Crystal record: Mg4CdSn3 (P4/mmm)

This crystal was derived from Mg4AgSn3 (P4/mmm) by replacing Ag by Cd.

r2SCAN: meta-GGA DFT (our DFT code), gave the structure
PBEsol: plane-wave DFT (our DFT code), relaxed for itself
PET-OMat-S: machine-learned potential, relaxed for itself

Computing times, on virtual CPUs of a shared AMD EPYC server
Method | k-points | One run
r2SCAN (our DFT code) | 12×12×3 | 74 s on 1 CPU
PBEsol (our DFT code) | 12×12×3 | 43 s on 1 CPU
mBEEF (VASP) | 12×12×3 | not given
r2SCAN+rVV10 (VASP) | 12×12×3 | not given
HSE06 (our DFT code) | 10×10×3 | 47 s on 8 CPUs
HSE12 (our DFT code) | 10×10×3 | 38 s on 8 CPUs
PET-OMat-S | n/a | under 1 s on 1 CPU
One run is the wall time to compute the 8-atom cell from scratch, at fixed geometry with those k-points, plus any analysis of its bands, orbitals and charges, which differs between methods.

The resistivity is only the part that phonons cause in a perfect, ordered crystal, by the Boltzmann equation with harmonic phonons and no thermal expansion. In tests, half of 74 compounds measured 1.1 to 2 times r2SCAN's value, or 1.2 to 2.1 times PBEsol's, in part from their defects. A quarter measured more, carbides often several times as much, and a few about a third less than was computed. The mean over directions is the inverse of the mean conductivity, and is near a polycrystal's value.

The crystal is tetragonal (P4/mmm). Its primitive cell in extended XYZ format, in Å:
8
Lattice="3.2845 0 0 0 3.2845 0 0 0 16.9786" pbc="T T T"
Mg 0 0 1.954
Mg 0 0 15.025
Mg 0 0 6.329
Mg 0 0 10.65
Cd 1.642 1.642 0
Sn 1.642 1.642 8.489
Sn 1.642 1.642 4.152
Sn 1.642 1.642 12.827

At 0 K, r2SCAN finds no imaginary vibration in a supercell of 256 atoms.

Method | Formation energy (eV/atom) | Volume per atom (Å³) | Resistivity from phonons at 300 K (mean over directions), in μΩ cm | Bulk modulus (GPa)
r2SCAN | −0.081 | 22.90 | 11.3 | n/a
PBEsol | −0.156 | 22.61 | 10.0 | 50
PET-OMat-S | −0.112 | 23.60 | n/a | 43

It has no band gap in r2SCAN, and the states at the Fermi level are mainly Sn p and Mg s. It has none in HSE06 or HSE12 either.